Relaxed structures: Au

Films of Au with (110) faces were cut to different thicknesses. Each has the bulk's composition, and bare surfaces. The in-plane lattice was held at the bulk's, and all atoms relaxed.

The (110) surface of Au (Im-3m), 4.7 Å film, relaxed in PBE (VASP):
2
Lattice="2.8615 0 0 -0.9538 2.6978 0 0 0 15.3364" pbc="T T F"
Au 0.954 1.349 6.47
Au 0 0 8.866

The (110) surface of Au (Im-3m), 7.0 Å film, relaxed in PBE (VASP):
3
Lattice="2.8615 0 0 -0.9538 2.6978 0 0 0 17.6728" pbc="T T F"
Au 0.954 1.349 6.503
Au 0 0 8.836
Au 0.954 1.349 11.17

The (110) surface of Au (Im-3m), 9.3 Å film, relaxed in PBE (VASP):
4
Lattice="2.8615 0 0 -0.9538 2.6978 0 0 0 20.0092" pbc="T T F"
Au 0.954 1.349 6.506
Au 0 0 8.849
Au 0.954 1.349 11.16
Au 0 0 13.503

The (110) surface of Au (Im-3m), 11.7 Å film, relaxed in PBE (VASP):
5
Lattice="2.8615 0 0 -0.9538 2.6978 0 0 0 22.3455" pbc="T T F"
Au 0.954 1.349 6.507
Au 0 0 8.854
Au 0.954 1.349 11.173
Au 0 0 13.492
Au 0.954 1.349 15.839
